Relaxed structures from a DFT study of Cu on C's site in SiC (F-43m); Cu relaxed off the site, like an interstitial beside a vacancy

They can include metastable forms, forms that only their symmetry keeps from distorting, and reference structures, such as a clean host or a free molecule. Many lattices were held, and may come from another functional.

A supercell with the defect (31 C, 1 Cu and 32 Si atoms, charge +3), relaxed in r2SCAN:
64
Lattice="0 8.7081 0 -8.7081 0 0 0 0 8.7081" pbc="T T T"
C -3.262 1.082 1.083
C -5.436 3.272 1.096
C -1.124 3.286 1.069
C -7.626 5.446 1.083
C -3.266 5.442 1.083
C -5.422 7.584 1.069
C -1.08 7.629 1.107
Cu -6.839 1.869 1.869
Si -4.284 2.179 2.18
Si -6.529 4.425 2.18
Si -2.199 4.379 2.187
Si -4.329 6.509 2.187
Si -0.007 6.511 2.18
Si -2.197 8.701 2.18
Si -0.228 2.301 2.302
Si -6.407 8.48 2.302
C -5.436 1.095 3.273
C -1.124 1.068 3.287
C -7.613 3.272 3.273
C -3.261 3.273 3.274
C -5.435 5.447 3.274
C -1.095 5.442 3.264
C -7.64 7.584 3.287
C -3.266 7.613 3.264
Si -6.529 2.179 4.425
Si -2.199 2.186 4.38
Si -4.348 4.36 4.361
Si -0.03 4.372 4.372
Si -6.522 6.509 4.38
Si -2.179 6.529 4.361
Si -4.337 8.678 4.372
Si -0.003 8.705 4.365
C -7.626 1.082 5.446
C -3.266 1.083 5.443
C -5.435 3.273 5.448
C -1.095 3.263 5.443
C -7.626 5.442 5.443
C -3.264 5.444 5.445
C -5.445 7.613 5.443
C -1.087 7.621 5.444
Si -4.329 2.186 6.51
Si -0.007 2.179 6.512
Si -6.522 4.379 6.51
Si -2.179 4.36 6.53
Si -4.348 6.529 6.53
Si -0.016 6.523 6.524
Si -6.529 8.701 6.512
Si -2.185 8.692 6.524
C -5.422 1.068 7.585
C -1.08 1.107 7.629
C -7.64 3.286 7.585
C -3.266 3.263 7.614
C -5.445 5.442 7.614
C -1.087 5.444 7.622
C -7.602 7.629 7.629
C -3.265 7.621 7.622
Si -6.407 2.301 8.48
Si -0.11 8.598 8.599
Si -2.197 2.179 8.702
Si -4.337 4.372 8.679
Si -0.003 4.364 8.706
Si -6.529 6.511 8.702
Si -2.185 6.523 8.693
Si -4.344 8.705 8.706

A supercell with the defect (107 C, 1 Cu and 108 Si atoms, charge +3), relaxed in r2SCAN:
216
Lattice="0 13.0622 0 -13.0622 0 0 0 0 13.0622" pbc="T T T"
C -7.61 1.082 1.082
C -3.272 1.088 1.089
C -9.791 3.271 1.095
C -5.444 3.267 1.087
C -1.127 3.292 1.071
C -7.621 5.442 1.088
C -11.98 5.453 1.082
C -3.278 5.453 1.083
C -9.796 7.618 1.087
C -5.442 7.62 1.086
C -1.093 7.62 1.087
C -11.974 9.79 1.089
C -7.609 9.784 1.083
C -3.264 9.798 1.092
C -9.771 11.935 1.071
C -5.442 11.97 1.087
C -1.078 11.984 1.11
Cu -11.198 1.864 1.862
Si -8.627 2.179 2.179
Si -4.364 2.179 2.179
Si -10.883 4.435 2.179
Si -6.521 4.362 2.176
Si -2.22 4.39 2.189
Si -8.7 6.541 2.176
Si -4.361 6.539 2.179
Si -0.01 6.544 2.179
Si -10.883 8.698 2.179
Si -6.523 8.701 2.179
Si -2.183 8.704 2.179
Si -8.672 10.842 2.189
Si -4.359 10.88 2.179
Si -0.004 10.851 2.182
Si -6.518 13.053 2.179
Si -2.211 13.058 2.182
Si -0.235 2.308 2.308
Si -10.754 12.827 2.308
C -9.79 1.095 3.273
C -5.444 1.086 3.267
C -1.128 1.071 3.292
C -11.967 3.273 3.273
C -7.61 3.273 3.273
C -3.275 3.268 3.269
C -5.444 5.446 3.266
C -1.095 5.446 3.265
C -9.789 5.453 3.273
C -11.976 7.618 3.267
C -7.617 7.618 3.266
C -3.269 7.62 3.266
C -9.794 9.788 3.269
C -5.442 9.793 3.266
C -1.094 9.792 3.268
C -11.992 11.935 3.292
C -7.616 11.967 3.265
C -3.271 11.968 3.268
Si -10.883 2.179 4.435
Si -6.521 2.176 4.362
Si -2.22 2.188 4.39
Si -8.701 4.361 4.361
Si -4.364 4.362 4.362
Si -0.033 4.383 4.383
Si -10.886 6.542 4.362
Si -6.529 6.533 4.358
Si -2.188 6.54 4.362
Si -8.7 8.699 4.362
Si -4.355 8.707 4.358
Si -0.005 8.702 4.359
Si -10.874 10.842 4.39
Si -6.523 10.874 4.362
Si -2.182 10.88 4.358
Si -8.679 13.03 4.383
Si -4.36 13.057 4.359
Si -0.006 13.056 4.376
C -7.62 1.089 5.442
C -5.444 3.266 5.446
C -1.096 3.264 5.446
C -11.973 5.442 5.442
C -7.619 5.443 5.444
C -3.269 5.444 5.444
C -9.797 7.618 5.446
C -5.443 7.619 5.444
C -1.092 7.619 5.445
C -7.618 9.793 5.444
C -3.266 9.796 5.444
C -9.798 11.967 5.446
C -5.443 11.97 5.445
C -1.091 11.971 5.444
C -11.98 1.082 5.453
C -3.278 1.083 5.454
C -9.789 3.273 5.453
C -11.979 9.784 5.454
Si -8.7 2.176 6.541
Si -4.361 2.179 6.539
Si -0.01 2.179 6.544
Si -10.886 4.362 6.541
Si -6.529 4.358 6.533
Si -2.188 4.362 6.539
Si -8.704 6.533 6.533
Si -4.357 6.535 6.534
Si -0.008 6.537 6.536
Si -10.883 8.702 6.539
Si -6.528 8.706 6.534
Si -2.181 8.708 6.534
Si -8.7 10.874 6.539
Si -4.354 10.881 6.534
Si -0.004 10.88 6.537
Si -10.883 13.053 6.544
Si -6.526 13.054 6.536
Si -2.183 13.058 6.537
C -9.796 1.086 7.618
C -5.442 1.087 7.62
C -1.093 1.087 7.621
C -11.976 3.267 7.618
C -7.616 3.266 7.619
C -3.269 3.265 7.62
C -9.797 5.446 7.619
C -5.443 5.443 7.62
C -1.092 5.444 7.62
C -11.975 7.62 7.62
C -7.619 7.62 7.62
C -3.266 7.62 7.621
C -9.797 9.793 7.62
C -5.442 9.796 7.621
C -1.09 9.796 7.622
C -11.975 11.97 7.621
C -7.618 11.97 7.62
C -3.266 11.972 7.622
Si -10.883 2.179 8.698
Si -6.523 2.179 8.701
Si -2.182 2.18 8.703
Si -8.7 4.362 8.698
Si -4.355 4.359 8.707
Si -0.005 4.359 8.702
Si -10.883 6.539 8.701
Si -6.528 6.535 8.706
Si -2.181 6.534 8.708
Si -8.704 8.707 8.707
Si -4.355 8.708 8.708
Si -0.005 8.707 8.707
Si -10.883 10.88 8.703
Si -6.528 10.881 8.708
Si -2.182 10.88 8.706
Si -8.703 13.057 8.702
Si -4.355 13.057 8.707
Si -0.003 13.059 8.7
C -11.974 1.089 9.79
C -7.609 1.083 9.784
C -3.264 1.092 9.798
C -9.794 3.269 9.788
C -5.442 3.266 9.794
C -1.093 3.267 9.792
C -7.618 5.444 9.793
C -3.266 5.444 9.797
C -11.979 5.453 9.784
C -9.797 7.62 9.794
C -5.442 7.62 9.796
C -1.09 7.622 9.797
C -11.97 9.798 9.798
C -7.618 9.796 9.797
C -3.265 9.797 9.798
C -9.795 11.969 9.792
C -5.441 11.972 9.797
C -1.087 11.976 9.799
Si -8.672 2.189 10.842
Si -10.873 4.391 10.842
Si -4.359 2.18 10.88
Si -0.003 2.182 10.85
Si -6.523 4.362 10.874
Si -2.182 4.358 10.88
Si -8.7 6.54 10.874
Si -4.354 6.534 10.881
Si -0.004 6.537 10.88
Si -10.883 8.704 10.88
Si -6.528 8.708 10.881
Si -2.182 8.706 10.88
Si -8.704 10.88 10.88
Si -4.357 10.88 10.88
Si -0.013 10.868 10.869
Si -2.194 13.049 10.869
Si -10.88 13.059 10.85
Si -6.525 13.059 10.88
C -9.771 1.071 11.935
C -11.991 3.291 11.935
C -5.442 1.087 11.97
C -1.078 1.11 11.984
C -7.617 3.264 11.967
C -3.27 3.267 11.969
C -9.798 5.446 11.967
C -5.443 5.444 11.97
C -1.09 5.444 11.971
C -11.975 7.621 11.97
C -7.618 7.619 11.97
C -3.266 7.622 11.972
C -9.795 9.792 11.969
C -5.441 9.797 11.972
C -1.087 9.799 11.976
C -11.952 11.984 11.984
C -7.619 11.972 11.971
C -3.264 11.975 11.976
Si -10.752 2.31 12.825
Si -0.112 12.95 12.949
Si -8.679 4.383 13.03
Si -6.518 2.179 13.052
Si -2.212 2.182 13.058
Si -4.36 4.359 13.057
Si -0.005 4.376 13.056
Si -10.883 6.544 13.052
Si -6.526 6.536 13.055
Si -2.182 6.537 13.058
Si -8.703 8.702 13.057
Si -4.355 8.707 13.058
Si -0.003 8.7 13.059
Si -10.88 10.851 13.058
Si -6.525 10.88 13.058
Si -2.194 10.869 13.051
Si -8.686 13.057 13.056
Si -4.362 13.06 13.059

A supercell with the defect (31 C, 1 Cu and 32 Si atoms, charge +3), relaxed in HSE06 with r2SCAN's correction to the forces for the k-mesh:
64
Lattice="0 8.6873 0 -8.6873 0 0 0 0 8.6873" pbc="T T T"
C -3.255 1.078 1.08
C -5.426 3.262 1.09
C -1.123 3.278 1.065
C -7.609 5.432 1.08
C -3.259 5.428 1.08
C -5.409 7.564 1.065
C -1.077 7.611 1.106
Cu -6.824 1.863 1.863
Si -4.274 2.173 2.172
Si -6.514 4.413 2.172
Si -2.195 4.37 2.179
Si -4.317 6.493 2.179
Si -0.007 6.496 2.173
Si -2.191 8.68 2.173
Si -0.237 2.302 2.3
Si -6.386 8.451 2.3
C -5.427 1.088 3.263
C -1.124 1.063 3.281
C -7.6 3.261 3.263
C -3.255 3.263 3.265
C -5.424 5.432 3.265
C -1.094 5.428 3.257
C -7.624 7.564 3.281
C -3.26 7.593 3.257
Si -4.337 4.351 4.349
Si -2.172 6.515 4.35
Si -6.514 2.173 4.41
Si -2.195 2.181 4.369
Si -0.03 4.362 4.36
Si -6.507 6.492 4.369
Si -4.325 8.658 4.36
Si -0.003 8.685 4.354
C -7.609 1.078 5.434
C -3.259 1.077 5.43
C -5.424 3.263 5.434
C -1.094 3.255 5.43
C -7.61 5.428 5.43
C -3.257 5.43 5.432
C -5.433 7.593 5.43
C -1.085 7.602 5.433
Si -4.317 2.181 6.49
Si -0.007 2.175 6.495
Si -6.506 4.371 6.49
Si -2.172 4.352 6.513
Si -4.336 6.515 6.513
Si -0.014 6.511 6.509
Si -6.513 8.68 6.495
Si -2.177 8.674 6.509
C -5.409 1.064 7.566
C -1.076 1.104 7.614
C -7.624 3.279 7.566
C -3.259 3.255 7.595
C -5.433 5.428 7.595
C -1.085 5.431 7.604
C -7.584 7.611 7.614
C -3.257 7.602 7.604
Si -6.383 2.304 8.447
Si -0.1 8.588 8.587
Si -2.191 2.175 8.678
Si -4.325 4.363 8.656
Si -0.003 4.356 8.683
Si -6.513 6.497 8.678
Si -2.177 6.51 8.672
Si -4.332 8.685 8.683

A supercell with the defect (31 C, 1 Cu and 32 Si atoms, charge +3), relaxed in PBEsol with r2SCAN's correction to the forces for the k-mesh:
64
Lattice="0 8.7165 0 -8.7165 0 0 0 0 8.7165" pbc="T T T"
C -3.266 1.081 1.083
C -5.444 3.273 1.097
C -1.127 3.29 1.066
C -3.271 5.446 1.083
C -7.636 5.45 1.083
C -5.427 7.589 1.067
C -1.081 7.635 1.11
Cu -6.832 1.885 1.887
Si -4.286 2.181 2.179
Si -6.535 4.431 2.179
Si -2.201 4.384 2.186
Si -4.333 6.516 2.186
Si -0.008 6.517 2.18
Si -2.199 8.709 2.18
Si -0.231 2.304 2.302
Si -6.413 8.486 2.302
C -5.443 1.095 3.275
C -1.128 1.065 3.292
C -7.622 3.274 3.275
C -3.265 3.275 3.277
C -1.098 5.445 3.267
C -5.441 5.452 3.277
C -7.652 7.589 3.291
C -3.271 7.618 3.267
Si -6.536 2.181 4.428
Si -2.201 2.188 4.382
Si -4.351 4.366 4.364
Si -0.03 4.375 4.374
Si -6.528 6.516 4.382
Si -2.18 6.536 4.364
Si -4.341 8.686 4.374
Si -0.003 8.713 4.368
C -3.271 1.081 5.448
C -1.098 3.265 5.447
C -7.636 5.446 5.448
C -5.451 7.618 5.447
C -7.636 1.081 5.452
C -5.441 3.275 5.453
C -3.268 5.448 5.45
C -1.089 7.627 5.45
Si -4.333 2.188 6.513
Si -0.008 2.182 6.515
Si -6.528 4.383 6.513
Si -2.18 4.366 6.535
Si -4.351 6.537 6.535
Si -0.015 6.532 6.53
Si -6.535 8.709 6.515
Si -2.184 8.701 6.53
C -5.427 1.065 7.591
C -1.081 1.108 7.637
C -7.652 3.289 7.591
C -3.271 3.265 7.62
C -5.451 5.445 7.62
C -1.089 5.448 7.629
C -7.609 7.635 7.637
C -3.268 7.627 7.629
Si -6.413 2.304 8.485
Si -0.099 8.618 8.616
Si -2.199 2.182 8.707
Si -4.341 4.375 8.685
Si -0.003 4.37 8.712
Si -6.535 6.518 8.707
Si -2.184 6.532 8.7
Si -4.347 8.714 8.712
